Relaxed structures: Ta2W2Ru

In Ta2W2Ru, a fraction x of the Ru atoms was replaced by Cu. Every composition used one cell of 10 atoms with 2 of these sites, and the atoms and the lattice relaxed.

Ta2W2Ru (Fmmm), relaxed in r2SCAN (our DFT code):
{"group": "Fmmm", "cell": {"a": 4.504, "b": 4.505, "c": 15.988}, "sites": [["Ru", "4a", 0, 0, 0], ["Ta", "8i", 0, 0, 0.4011], ["W", "8i", 0, 0, 0.2019]]}

Ta2W2Ru (Fmmm), relaxed in PBEsol (our DFT code):
{"group": "Fmmm", "cell": {"a": 4.484, "b": 4.486, "c": 15.876}, "sites": [["Ru", "4a", 0, 0, 0], ["Ta", "8i", 0, 0, 0.4015], ["W", "8i", 0, 0, 0.2019]]}

Ta2W2Ru (started in Fmmm), relaxed in SOGGA11 (VASP):
{"group": "I4/mmm", "cell": {"a": 3.208, "c": 16.086}, "sites": [["Ru", "2a", 0, 0, 0], ["Ta", "4e", 0, 0, 0.4014], ["W", "4e", 0, 0, 0.2022]]}

Ta2W2Ru (Fmmm), relaxed in r2SCAN+D3(BJ)-ATM (our DFT code):
{"group": "Fmmm", "cell": {"a": 4.495, "b": 4.496, "c": 15.955}, "sites": [["Ru", "4a", 0, 0, 0], ["Ta", "8i", 0, 0, 0.4012], ["W", "8i", 0, 0, 0.2019]]}

Ta2W2Ru (Fmmm), relaxed in HSE06 (our DFT code):
{"group": "Fmmm", "cell": {"a": 4.491, "b": 4.493, "c": 15.993}, "sites": [["Ru", "4a", 0, 0, 0], ["Ta", "8i", 0, 0, 0.4005], ["W", "8i", 0, 0, 0.2017]]}

Ta4W4CuRu (Cmmm), relaxed in PBEsol (our DFT code):
{"group": "Cmmm", "cell": {"a": 4.504, "b": 15.689, "c": 4.503}, "sites": [["Cu", "2a", 0, 0, 0], ["Ru", "2c", 0, 0.5, 0.5], ["Ta", "4i", 0, 0.4024, 0], ["Ta", "4j", 0, 0.0972, 0.5], ["W", "4i", 0, 0.201, 0], ["W", "4j", 0, 0.2986, 0.5]]}

Ta4W4CuRu (Cmmm), relaxed in SOGGA11 (VASP):
{"group": "Cmmm", "cell": {"a": 4.563, "b": 15.956, "c": 4.562}, "sites": [["Cu", "2a", 0, 0, 0], ["Ru", "2c", 0, 0.5, 0.5], ["Ta", "4i", 0, 0.4015, 0], ["Ta", "4j", 0, 0.0981, 0.5], ["W", "4i", 0, 0.2014, 0], ["W", "4j", 0, 0.2979, 0.5]]}

Ta4W4CuRu (Cmmm), relaxed in r2SCAN+D3(BJ)-ATM (our DFT code):
{"group": "Cmmm", "cell": {"a": 4.515, "b": 15.761, "c": 4.515}, "sites": [["Cu", "2a", 0, 0, 0], ["Ru", "2c", 0, 0.5, 0.5], ["Ta", "4i", 0, 0.4025, 0], ["Ta", "4j", 0, 0.0973, 0.5], ["W", "4i", 0, 0.2012, 0], ["W", "4j", 0, 0.2985, 0.5]]}

Ta4W4CuRu (Cmmm), relaxed in HSE06 (our DFT code):
{"group": "Cmmm", "cell": {"a": 4.513, "b": 15.846, "c": 4.515}, "sites": [["Cu", "2a", 0, 0, 0], ["Ru", "2c", 0, 0.5, 0.5], ["Ta", "4i", 0, 0.4023, 0], ["Ta", "4j", 0, 0.0975, 0.5], ["W", "4i", 0, 0.2016, 0], ["W", "4j", 0, 0.2983, 0.5]]}

Ta2W2Cu (started in I4/mmm), relaxed in SOGGA11 (VASP):
{"group": "Fmmm", "cell": {"a": 4.58, "b": 4.581, "c": 15.769}, "sites": [["Cu", "4a", 0, 0, 0], ["Ta", "8i", 0, 0, 0.4025], ["W", "8i", 0, 0, 0.2011]]}
